Computed properties of Ru2ZnAl3 (P4/mmm)

The starting structure is a calculated one from the Alexandria database (agm002196129).

The geometry is from r2SCAN (our DFT code, 500 eV cutoff) under symmetry constraints. Single-point runs followed with the hybrid HISS+SOC (our DFT code). Values from PBEsol (our DFT code) and the machine-learned potential PET-MAD-S 1.6 follow a separate relaxation.

Computing times, on virtual CPUs of a shared AMD EPYC server
Method | k-points | One run
r2SCAN (our DFT code) | 12×12×5 | 30 s on 1 CPU
r2SCAN (VASP) | 12×12×5 | not given
PBEsol (our DFT code) | 12×12×5 | 20 s on 1 CPU
TM (VASP) | 12×12×5 | not given
r2SCAN (our DFT code, second run) | 12×12×5 | 52 s on 1 CPU
HSE06 (our DFT code) | 11×11×5 | 34 s on 4 CPUs
HISS+SOC (our DFT code) | 11×11×5 | 64 s on 16 CPUs
PET-MAD-S 1.6 | n/a | under 1 s on 1 CPU
PBEsol+DMFT (w2dynamics) | 12×12×4 | not given
One run is the wall time to compute the 6-atom cell from scratch, at fixed geometry with those k-points, plus any analysis of its bands, orbitals and charges, which differs between methods. DMFT's k-points and times are for primitive cells, which can have fewer atoms, and one run covers its bands and all the iterations of its loop.

HISS+SOC tends to make a metal's bands too wide and its moments too large, so a GGA is often nearer to measurement. HISS is a doubly range-separated hybrid on PBE, with exact exchange only at middle range. The density of states is a broadened average over interpolated bands, and can be 20% or more from the value at the Fermi level itself.

data_Ru2ZnAl3
_symmetry_space_group_name_H-M 'P4/mmm'
_symmetry_Int_Tables_number 123
_cell_length_a 3.104
_cell_length_b 3.104
_cell_length_c 8.498
_cell_angle_alpha 90
_cell_angle_beta 90
_cell_angle_gamma 90
loop_
_atom_site_label
_atom_site_fract_x
_atom_site_fract_y
_atom_site_fract_z
Al1 0.5 0.5 0.5
Al2 0.5 0.5 0.1788
Zn1 0 0 0
Ru1 0 0 0.324

Property | r2SCAN | PBEsol | HISS+SOC | PET-MAD-S 1.6
Formation energy (eV/atom) | −0.588 | −0.517 | n/a | −0.595
Volume per atom (Å³) | 13.65 | 13.57 | n/a | 13.62
Bulk modulus (GPa) | n/a | 169 | n/a | 154
Density of states at E_F (states/eV per atom) | 0.26 | 0.27 | 0.19 | n/a
Shear modulus (GPa) | n/a | 96 | n/a | 98
Debye temperature from elasticity (K) | n/a | 510 | n/a | 513
Highest phonon at Γ (cm⁻¹) | n/a | 428 | n/a | 419

It has no band gap in r2SCAN. It has none in HSE06 or HISS+SOC either. Dynamical mean-field theory (PBEsol+DMFT in w2dynamics; U = 4.7 eV and J = 0.62 eV on Ru d) describes the paramagnet at 600 K. Such results depend on U and J. The paramagnet is a Fermi liquid. It has a mass enhancement of 1.1 and no large unscreened d moment.

At 0 K, PBEsol finds no imaginary vibration at the zone centre.